SnGeHfO6 (P2)

SnGeHfO6 was built from SnGeSiO6 (P2; itself made from SiO2 by substitution) by replacing Si by Hf.

Method
VASP relaxed the cell in PBE, with PBE PAW potentials (O, Ge_d, Sn_d, Hf_pv), a 520 eV cutoff, Gaussian smearing of 0.02 eV. That geometry also served for the hybrid HSE06@PBE (GPAW) and mBJ (VASP). A copy was also relaxed with the machine-learned potential PET-MAD-S 1.6.

Computing times, on virtual CPUs of a shared server
Method | k-points | One run
PBE (VASP) | 5×4×5 | not given
mBJ (VASP) | 5×4×5 | not given
HSE06@PBE (GPAW) | 3×2×3 | 2.5 min on 4 CPUs
PET-MAD-S 1.6 | n/a | under 1 s on 1 CPU
One run is the wall time to compute the 9-atom cell from scratch, at fixed geometry with those k-points, plus any analysis of its bands, orbitals and charges, which differs between methods.

A machine-learned potential finds that this structure, once disturbed, distorts and gains at least 58 meV per atom.

Structure
The crystal is monoclinic (P2). Its primitive cell in fractional coordinates:
a, b, c = 6.018, 6.469, 5.78 Å; α, β, γ = 90°, 120°, 90°
O 0.7971 0.5038 0.5936
O 0.2366 0.152 0.7926
O 0.6066 0.8438 0.8219
O 0.2029 0.5038 0.4064
O 0.7634 0.152 0.2074
O 0.3934 0.8438 0.1781
Hf 0 0.327 0.5
Ge 0.5 0.9961 0
Sn 0.5 0.6778 0.5

Hf has 4 O at 1.94 Å; Sn has 4 O at 1.95 to 1.96 Å; Ge has 4 O at 1.75 to 1.76 Å.

Properties
Band gap (eV): PBE gives 3.14, HSE06@PBE gives 4.89, mBJ gives 5.53
Formation energy (eV/atom): PBE gives −2.065
Volume per atom (Å³): PBE gives 21.65, PET-MAD-S 1.6 gives 21.06
Harmonic-mean electron mass (m_e): PBE gives 0.800

In PBE the gap is nearly direct; the valence edge is mainly O p; the conduction edge is mainly Sn s, O p and O s.

Stability
At 0 K, PET-MAD-S 1.6 finds it unstable, with imaginary vibration at the zone centre (down to 94i cm⁻¹).